Relaxed structures: ScZrZn2

One point defect at a time was put into ScZrZn2: Sc vacancy; Zn-on-Sc antisite; Zr-on-Sc antisite. The perfect cell has 32 atoms. Its lattice was held, and the atoms relaxed.

A neutral Sc vacancy in ScZrZn2 (Fm-3m), 32-atom cell, relaxed in r2SCAN:
{"group": "Fm-3m", "cell": {"a": 13.297}, "sites": [["Sc", "4b", 0, 0, 0.5], ["Sc", "24d", 0, 0.25, 0.25], ["Zn", "32f", 0.1232, 0.1232, 0.3768], ["Zn", "32f", 0.1233, 0.1233, 0.1233], ["Zr", "8c", 0.25, 0.25, 0.25], ["Zr", "24e", 0, 0, 0.2418]]}

A neutral Sc vacancy in ScZrZn2 (Fm-3m), 32-atom cell, relaxed in PBEsol:
{"group": "Fm-3m", "cell": {"a": 13.173}, "sites": [["Sc", "4b", 0, 0, 0.5], ["Sc", "24d", 0, 0.25, 0.25], ["Zn", "32f", 0.1209, 0.1209, 0.1209], ["Zn", "32f", 0.1238, 0.1238, 0.3762], ["Zr", "8c", 0.25, 0.25, 0.25], ["Zr", "24e", 0, 0, 0.2454]]}

A neutral Sc vacancy in ScZrZn2 (Fm-3m), 32-atom cell, relaxed in r2SCAN+SOC:
{"group": "Fm-3m", "cell": {"a": 13.296}, "sites": [["Sc", "4b", 0, 0, 0.5], ["Sc", "24d", 0, 0.25, 0.25], ["Zn", "32f", 0.1232, 0.1232, 0.3768], ["Zn", "32f", 0.1235, 0.1235, 0.1235], ["Zr", "8c", 0.25, 0.25, 0.25], ["Zr", "24e", 0, 0, 0.2415]]}

A neutral Zn-on-Sc antisite in ScZrZn2 (Fm-3m), 32-atom cell, relaxed in r2SCAN:
{"group": "Fm-3m", "cell": {"a": 13.297}, "sites": [["Sc", "4b", 0, 0, 0.5], ["Sc", "24d", 0, 0.25, 0.25], ["Zn", "4a", 0, 0, 0], ["Zn", "32f", 0.1223, 0.1223, 0.3777], ["Zn", "32f", 0.1245, 0.1245, 0.1245], ["Zr", "8c", 0.25, 0.25, 0.25], ["Zr", "24e", 0, 0, 0.2413]]}

A neutral Zn-on-Sc antisite in ScZrZn2 (Fm-3m), 32-atom cell, relaxed in PBEsol:
{"group": "Fm-3m", "cell": {"a": 13.173}, "sites": [["Sc", "4b", 0, 0, 0.5], ["Sc", "24d", 0, 0.25, 0.25], ["Zn", "4a", 0, 0, 0], ["Zn", "32f", 0.1225, 0.1225, 0.3775], ["Zn", "32f", 0.1242, 0.1242, 0.1242], ["Zr", "8c", 0.25, 0.25, 0.25], ["Zr", "24e", 0, 0, 0.2422]]}

A neutral Zn-on-Sc antisite in ScZrZn2 (Fm-3m), 32-atom cell, relaxed in r2SCAN+SOC:
{"group": "Fm-3m", "cell": {"a": 13.296}, "sites": [["Sc", "4b", 0, 0, 0.5], ["Sc", "24d", 0, 0.25, 0.25], ["Zn", "4a", 0, 0, 0], ["Zn", "32f", 0.1223, 0.1223, 0.3777], ["Zn", "32f", 0.1246, 0.1246, 0.1246], ["Zr", "8c", 0.25, 0.25, 0.25], ["Zr", "24e", 0, 0, 0.2411]]}

A neutral Zr-on-Sc antisite in ScZrZn2 (Fm-3m), 32-atom cell, relaxed in r2SCAN:
{"group": "Fm-3m", "cell": {"a": 13.297}, "sites": [["Sc", "4b", 0, 0, 0.5], ["Sc", "24d", 0, 0.25, 0.25], ["Zn", "32f", 0.1253, 0.1253, 0.3747], ["Zn", "32f", 0.1256, 0.1256, 0.1256], ["Zr", "4a", 0, 0, 0], ["Zr", "8c", 0.25, 0.25, 0.25], ["Zr", "24e", 0, 0, 0.2508]]}

A neutral Zr-on-Sc antisite in ScZrZn2 (Fm-3m), 32-atom cell, relaxed in PBEsol:
{"group": "Fm-3m", "cell": {"a": 13.173}, "sites": [["Sc", "4b", 0, 0, 0.5], ["Sc", "24d", 0, 0.25, 0.25], ["Zn", "32f", 0.1251, 0.1251, 0.3749], ["Zn", "32f", 0.1258, 0.1258, 0.1258], ["Zr", "4a", 0, 0, 0], ["Zr", "8c", 0.25, 0.25, 0.25], ["Zr", "24e", 0, 0, 0.2501]]}

A neutral Zr-on-Sc antisite in ScZrZn2 (Fm-3m), 32-atom cell, relaxed in r2SCAN+SOC:
{"group": "Fm-3m", "cell": {"a": 13.296}, "sites": [["Sc", "4b", 0, 0, 0.5], ["Sc", "24d", 0, 0.25, 0.25], ["Zn", "32f", 0.1253, 0.1253, 0.3747], ["Zn", "32f", 0.1257, 0.1257, 0.1257], ["Zr", "4a", 0, 0, 0], ["Zr", "8c", 0.25, 0.25, 0.25], ["Zr", "24e", 0, 0, 0.2507]]}
